Relaxed structures: HfZrC2

One point defect at a time was put into HfZrC2: Zr vacancy; Hf vacancy; O interstitial. The perfect cell has 28 atoms. Its lattice was held, and the atoms relaxed.

A neutral Hf vacancy in HfZrC2 (R-3m), 28-atom cell, relaxed in PBEsol (VASP):
{"group": "R-3", "cell": {"a": 8.678, "c": 16.065}, "sites": [["C", "6c", 0, 0, 0.2491], ["C", "18f", 0.0443, 0.8078, 0.4146], ["C", "18f", 0.0505, 0.7991, 0.9146], ["Hf", "18f", 0.0493, 0.8088, 0.6666], ["Zr", "3b", 0, 0, 0.5], ["Zr", "18f", 0.0494, 0.8138, 0.1638]]}

A neutral O interstitial in HfZrC2 (R-3m), 28-atom cell, relaxed in PBEsol (VASP):
29
Lattice="-1.64 4.7343 -5.3549 3.28 3.7874 5.3549 4.92 -0.9469 -5.3549" pbc="T T T"
Zr 3.272 3.787 -10.694
C 3.259 3.815 -6.72
Zr 3.217 1.894 -5.358
Zr 1.612 4.731 -5.367
Zr 4.824 4.83 -5.428
O 5.908 3.439 -4.393
C 3.269 0.019 -3.999
C 4.769 2.78 -3.965
C 1.619 2.852 -4.009
C -0.008 5.703 -4.015
C 3.267 5.703 -4.018
C 6.568 5.791 -3.975
Hf 1.629 0.944 -2.694
Hf 4.882 0.927 -2.675
Hf -0.012 3.812 -2.683
Hf 3.216 3.821 -2.667
Hf 4.911 6.639 -2.69
Hf 1.63 6.65 -2.693
Hf 6.602 3.84 -2.547
C 0.012 1.912 -1.352
C 3.271 1.898 -1.377
C 6.54 1.932 -1.372
C 1.636 4.774 -1.444
C 4.902 4.754 -1.364
C 3.27 7.578 -1.355
Zr 1.66 2.751 -0.066
Zr 4.889 2.863 0.01
Zr 3.259 5.709 -0.007
C 3.356 3.781 1.374
